Tetragonal Ag2AlF5 from first principles

This crystal was derived from K2AlF5 (P4/mmm) by replacing K by Ag.

We optimised the atoms and lattice with plane-wave PBEsol in VASP, keeping the symmetry. We then ran the hybrid HSE06@PBE (GPAW) on the result. For comparison we relaxed it with the machine-learned potential PET-MAD-S 1.6 and PBE (GPAW).

Computing times, on virtual CPUs of a shared server
Method | k-points | One run
PBEsol (VASP) | 5×5×8 | not given
PBE (GPAW) | 5×5×8 | 99 s on 2 CPUs
HSE06@PBE (GPAW) | 3×3×4 | 1.9 min on 2 CPUs
PET-MAD-S 1.6 | n/a | under 1 s on 1 CPU
One run is the wall time to compute the 8-atom cell from scratch, at fixed geometry with those k-points, plus any analysis of its bands, orbitals and charges, which differs between methods.

A machine-learned potential finds that this structure, once disturbed, distorts and gains at least 49 meV per atom.

The crystal is tetragonal (P4/mmm). Its primitive cell in fractional coordinates:
a, b, c = 5.534, 5.534, 3.594 Å; α, β, γ = 90°, 90°, 90°
F 0.7699 0.7699 0
F 0.2301 0.7699 0
F 0.7699 0.2301 0
F 0 0 0.5
F 0.2301 0.2301 0
Al 0 0 0
Ag 0.5 0 0.5
Ag 0 0.5 0.5

Al has 6 F at 1.80 Å.

Property | Method and value
Band gap (eV) | PBEsol gives 1.59, HSE06@PBE gives 3.77, PBE gives 1.81
Formation energy (eV/atom) | PBEsol gives −2.162, PET-MAD-S 1.6 gives −2.487, PBE gives −2.171
Volume per atom (Å³) | PBEsol gives 13.76, PET-MAD-S 1.6 gives 13.74, PBE gives 14.82
Mean static permittivity | PBEsol gives 14.7
Harmonic-mean electron mass (m_e) | PBEsol gives 0.477
Mean electronic permittivity | PBEsol gives 2.73

In PBEsol the gap is indirect; the valence edge is mainly Ag d and F p; the conduction edge is mainly Ag s.

At 0 K, PBEsol finds it unstable against strain, though local-orbital PBE in the program SIESTA finds no imaginary vibration at the zone centre.